In3Ga3NSb5 (Pm)

This crystal was built from In3Ga3NP5 (Pm; itself made from InP by substitution) by replacing P by Sb.

Method
VASP relaxed the cell in PBEsol, with PBE PAW potentials (N, Ga_d, In_d, Sb), a 520 eV cutoff, Gaussian smearing of 0.02 eV. That geometry also served for the hybrid PBE0 (VASP). A copy was also relaxed with the machine-learned potential MACE-MPA-0+D3(BJ).

Computing times, on virtual CPUs of a shared server
Method | k-points | One run
PBEsol (VASP) | 4×6×3 | 4.6 min on 2 CPUs
revTPSS (VASP) | 4×6×3 | 5.3 min on 6 CPUs
PBE0 (VASP) | 2×3×2 | 8.5 min on 8 CPUs
MACE-MPA-0+D3(BJ) | n/a | 1.5 s on 1 CPU
One run is the wall time to compute the 12-atom cell from scratch, at fixed geometry with those k-points, plus any analysis of its bands, orbitals and charges, which differs between methods.

Structure
The crystal is monoclinic, Pm (No. 6), with a = 7.512 Å, b = 4.243 Å, c = 10.425 Å, β = 90.3°. Its sites are N 1a (0.997, 0, 0.7671); Sb 1a (0.691, 0, 0.4106), 1a (0.320, 0, 0.0710), 1b (0.494, 1/2, 0.7504), 1b (0.142, 1/2, 0.4393), 1b (0.843, 1/2, 0.0606); Ga 1a (0.997, 0, 0.9545), 1b (0.504, 1/2, 0.9992), 1b (0.845, 1/2, 0.3122); In 1a (0.726, 0, 0.6837), 1a (0.333, 0, 0.3411), 1b (0.109, 1/2, 0.7104).

Stability
At 0 K, MACE-MPA-0+D3(BJ) finds no imaginary vibration in a supercell of 24 atoms.

Properties
Band gap (eV): PBEsol gives 0.00, PBE0 gives 0.61
Formation energy (eV/atom): PBEsol gives 0.001, MACE-MPA-0+D3(BJ) gives −0.009
Volume per atom (Å³): PBEsol gives 27.69, MACE-MPA-0+D3(BJ) gives 27.80
Bulk modulus (GPa): MACE-MPA-0+D3(BJ) gives 53

It has no band gap in PBEsol.